Relaxed structures: C

Sheets with different numbers of (0001) layers were taken from layered C, stacked as in the bulk. Each sheet stands free in vacuum, and its atoms and in-plane lattice relaxed.

A sheet of C (P63/mmc), 1 layer, relaxed in rVV10 (VASP):
2
Lattice="2.471 0 0 -1.2355 2.1399 0 0 0 13" pbc="T T F"
C 0 0 6.5
C 1.235 0.713 6.5

A sheet of C (P63/mmc), 2 layers, relaxed in rVV10 (VASP):
4
Lattice="2.471 0 0 -1.2355 2.14 0 0 0 16.3617" pbc="T T F"
C 0 0 6.469
C 1.236 0.713 6.469
C 0 0 9.892
C 0 1.427 9.892
